Relaxed structures: Hf4TaSSe9

One point defect at a time was put into Hf4TaSSe9: Se vacancy (site 5 of 9); Se vacancy (site 8 of 9); Se vacancy (site 9 of 9). The perfect cell has 30 atoms. Its lattice was held, and the atoms relaxed.

Hf4TaSSe9 (P1), relaxed in r2SCAN+D3(BJ):
30
Lattice="-6.9704 1.8387 0.0436 0 7.3548 0 0.287 -3.6774 -14.1481" pbc="T T T"
Se -2.065 0 -12.949
Se -2.065 3.677 -12.949
Se -5.751 0 -12.435
Se -5.751 3.678 -12.435
Hf -1.159 -1.839 -11.264
Hf -1.159 1.838 -11.264
Se -3.548 1.838 -10.083
Se -3.548 5.516 -10.083
Se -0.253 0 -9.565
Se -0.253 3.677 -9.565
Hf -2.638 -0.001 -8.388
Hf -2.638 3.676 -8.388
Se -5.034 0.001 -7.244
Se -5.034 3.678 -7.244
S -1.871 1.838 -6.797
S -1.871 5.515 -6.797
Ta -4.056 1.839 -5.659
Ta -4.056 5.516 -5.659
Se -6.405 1.84 -4.547
Se -6.405 5.517 -4.547
Se -3.103 -0.001 -4.061
Se -3.103 3.677 -4.061
Hf -5.477 3.679 -2.848
Hf -5.477 7.356 -2.848
Se -0.888 1.839 -1.704
Se -0.888 5.517 -1.704
Se -4.56 1.839 -1.177
Se -4.56 5.516 -1.177
Hf -6.946 1.839 0.032
Hf -6.946 5.516 0.032

Hf4TaSSe9 (P1), relaxed in rVV10:
30
Lattice="-6.9931 1.861 0.0769 0 7.4438 0 0.3547 -3.7219 -14.2777" pbc="T T T"
Se -2.038 0 -13.07
Se -2.038 3.722 -13.07
Se -5.685 0 -12.507
Se -5.685 3.722 -12.507
Hf -1.11 -1.861 -11.362
Hf -1.11 1.861 -11.362
Se -3.534 1.861 -10.169
Se -3.534 5.583 -10.169
Se -0.179 0 -9.636
Se -0.179 3.722 -9.636
Hf -2.598 -0.001 -8.446
Hf -2.598 3.721 -8.446
Se -5.042 0 -7.301
Se -5.042 3.722 -7.301
S -1.825 1.86 -6.842
S -1.825 5.582 -6.842
Ta -4.041 1.861 -5.69
Ta -4.041 5.583 -5.69
Se -6.433 1.862 -4.573
Se -6.433 5.583 -4.573
Se -3.065 -0.001 -4.066
Se -3.065 3.721 -4.066
Hf -5.485 3.723 -2.85
Hf -5.485 7.445 -2.85
Se -0.912 1.861 -1.73
Se -0.912 5.583 -1.73
Se -4.545 1.861 -1.153
Se -4.545 5.583 -1.153
Hf -6.97 1.861 0.066
Hf -6.97 5.583 0.066

A neutral Se vacancy (site 5 of 9) in Hf4TaSSe9 (P1), 30-atom cell, relaxed in r2SCAN+D3(BJ):
29
Lattice="-6.9704 1.8387 0.0436 0 7.3548 0 0.287 -3.6774 -14.1481" pbc="T T T"
Se -2.137 3.675 -13.12
Se -2.046 0.012 -12.953
Se -5.801 0.023 -12.351
Se -5.789 3.656 -12.34
Hf -1.268 -1.98 -11.474
Hf -1.254 1.993 -11.463
Se -3.428 1.73 -10.066
Se -3.438 5.623 -10.065
Se -0.329 3.697 -9.684
Hf -2.697 3.675 -8.319
Hf -2.989 -0.002 -8.102
Se -5.174 3.656 -7.442
Se -5.174 0 -7.057
S -1.911 1.839 -6.826
S -1.92 5.509 -6.825
Ta -4.066 2.222 -5.615
Ta -4.074 5.127 -5.625
Se -6.382 1.864 -4.482
Se -6.395 5.488 -4.479
Se -3.116 -0.002 -4.166
Se -2.94 3.674 -3.838
Hf -5.384 3.687 -2.893
Hf -5.321 7.345 -2.949
Se -0.828 1.816 -1.664
Se -0.815 5.539 -1.665
Se -4.465 1.824 -1.144
Se -4.518 5.529 -1.143
Hf -6.765 1.838 -0.06
Hf -6.864 5.523 -0.014

A neutral Se vacancy (site 5 of 9) in Hf4TaSSe9 (P1), 30-atom cell, relaxed in rVV10:
29
Lattice="-6.9931 1.861 0.0769 0 7.4438 0 0.3547 -3.7219 -14.2777" pbc="T T T"
Se -2.099 3.718 -13.237
Se -2.009 0.014 -13.069
Se -5.727 0.025 -12.42
Se -5.714 3.699 -12.407
Hf -1.206 -2.002 -11.571
Hf -1.192 2.016 -11.555
Se -3.412 1.755 -10.152
Se -3.419 5.689 -10.15
Se -0.255 3.745 -9.743
Hf -2.663 3.718 -8.378
Hf -2.963 0 -8.161
Se -5.185 3.694 -7.495
Se -5.192 0.001 -7.117
S -1.871 1.86 -6.861
S -1.885 5.576 -6.859
Ta -4.07 5.2 -5.655
Ta -4.06 2.234 -5.641
Se -6.417 1.884 -4.514
Se -6.432 5.558 -4.511
Se -3.081 -0.003 -4.174
Se -2.907 3.718 -3.854
Hf -5.327 7.434 -2.955
Hf -5.392 3.733 -2.901
Se -0.847 1.837 -1.689
Se -0.834 5.608 -1.685
Se -4.442 1.848 -1.126
Se -4.497 5.595 -1.127
Hf -6.773 1.862 -0.031
Hf -6.876 5.59 0.017

A neutral Se vacancy (site 8 of 9) in Hf4TaSSe9 (P1), 30-atom cell, relaxed in r2SCAN+D3(BJ):
29
Lattice="-6.9704 1.8387 0.0436 0 7.3548 0 0.287 -3.6774 -14.1481" pbc="T T T"
Hf -6.628 -1.781 -14.026
Hf -6.644 1.785 -14.038
Se -2.047 0.009 -12.957
Se -2.036 3.673 -12.953
Se -5.696 0.009 -12.397
Se -5.738 3.673 -12.404
Hf -1.207 -1.832 -11.208
Hf -1.151 1.834 -11.234
Se -3.523 1.819 -10.097
Se -3.547 5.535 -10.108
Se -0.275 -0.019 -9.557
Se -0.236 3.702 -9.57
Hf -2.617 3.668 -8.393
Hf -2.715 0.002 -8.302
Se -5.198 3.678 -7.627
Se -4.969 -0.004 -7.095
S -1.901 1.851 -6.791
S -1.913 5.498 -6.783
Ta -4.116 2.299 -5.847
Ta -4.116 5.043 -5.846
Se -6.292 1.8 -4.535
Se -6.281 5.563 -4.531
Se -2.963 3.662 -3.984
Hf -5.377 3.681 -2.953
Hf -5.74 7.362 -2.673
Se -0.819 1.833 -1.668
Se -0.989 5.527 -1.621
Se -4.556 1.784 -1.215
Se -4.57 5.573 -1.213

A neutral Se vacancy (site 8 of 9) in Hf4TaSSe9 (P1), 30-atom cell, relaxed in rVV10:
29
Lattice="-6.9931 1.861 0.0769 0 7.4438 0 0.3547 -3.7219 -14.2777" pbc="T T T"
Hf -6.587 -1.797 -14.12
Hf -6.606 1.8 -14.138
Se -2.026 0.01 -13.08
Se -2.013 3.717 -13.077
Se -5.632 0.011 -12.472
Se -5.68 3.718 -12.478
Hf -1.173 -1.853 -11.302
Hf -1.105 1.855 -11.336
Se -3.512 1.844 -10.174
Se -3.54 5.599 -10.187
Se -0.206 -0.023 -9.635
Se -0.162 3.752 -9.643
Hf -2.568 3.708 -8.454
Hf -2.677 0.002 -8.351
Se -5.196 3.721 -7.668
Se -4.977 -0.006 -7.153
S -1.846 1.868 -6.824
S -1.861 5.567 -6.814
Ta -4.09 2.31 -5.877
Ta -4.092 5.117 -5.879
Se -6.312 1.822 -4.567
Se -6.298 5.634 -4.562
Se -2.921 3.702 -3.991
Hf -5.373 3.728 -2.962
Hf -5.746 7.455 -2.666
Se -0.842 1.854 -1.702
Se -1.012 5.598 -1.651
Se -4.54 1.808 -1.191
Se -4.557 5.639 -1.189

A neutral Se vacancy (site 9 of 9) in Hf4TaSSe9 (P1), 30-atom cell, relaxed in r2SCAN+D3(BJ):
29
Lattice="-6.9704 1.8387 0.0436 0 7.3548 0 0.287 -3.6774 -14.1481" pbc="T T T"
Hf -6.553 -1.696 -13.908
Hf -6.564 1.688 -13.917
Se -2.026 0.023 -13.047
Se -2.016 3.653 -13.036
Se -5.769 3.668 -12.435
Se -5.682 0.003 -12.265
Hf -1.346 -1.839 -11.174
Hf -1.245 1.834 -11.217
Se -3.595 1.82 -10.121
Se -3.651 5.535 -10.12
Se -0.33 -0.024 -9.605
Se -0.317 3.702 -9.607
Hf -2.74 3.667 -8.352
Hf -2.792 0.01 -8.288
Se -5.198 3.683 -7.455
Se -5.028 0.001 -7.14
S -1.877 1.871 -6.867
S -1.892 5.485 -6.865
Ta -4.017 2.225 -5.7
Ta -4.026 5.134 -5.707
Se -6.354 1.839 -4.506
Se -6.364 5.522 -4.502
Se -2.967 0 -4.258
Se -2.966 3.694 -3.858
Hf -5.118 7.356 -3.134
Hf -5.425 3.679 -2.909
Se -0.815 1.823 -1.586
Se -4.669 1.736 -1.187
Se -4.676 5.619 -1.187

A neutral Se vacancy (site 9 of 9) in Hf4TaSSe9 (P1), 30-atom cell, relaxed in rVV10:
29
Lattice="-6.9931 1.861 0.0769 0 7.4438 0 0.3547 -3.7219 -14.2777" pbc="T T T"
Hf -6.52 -1.717 -14.007
Hf -6.531 1.709 -14.021
Se -2.007 0.025 -13.173
Se -1.996 3.696 -13.161
Se -5.713 3.711 -12.514
Se -5.625 0.005 -12.343
Hf -1.313 -1.862 -11.267
Hf -1.207 1.856 -11.312
Se -3.589 1.843 -10.198
Se -3.647 5.601 -10.198
Se -0.261 -0.026 -9.683
Se -0.248 3.747 -9.679
Hf -2.703 3.709 -8.403
Hf -2.755 0.011 -8.34
Se -5.204 3.727 -7.497
Se -5.033 0.001 -7.194
S -1.819 1.89 -6.903
S -1.837 5.554 -6.902
Ta -3.988 2.24 -5.731
Ta -4 5.21 -5.742
Se -6.372 1.861 -4.543
Se -6.387 5.591 -4.536
Se -2.919 -0.002 -4.259
Se -2.923 3.744 -3.867
Hf -5.116 7.444 -3.138
Hf -5.426 3.725 -2.914
Se -0.839 1.842 -1.626
Se -4.66 1.758 -1.166
Se -4.664 5.685 -1.165
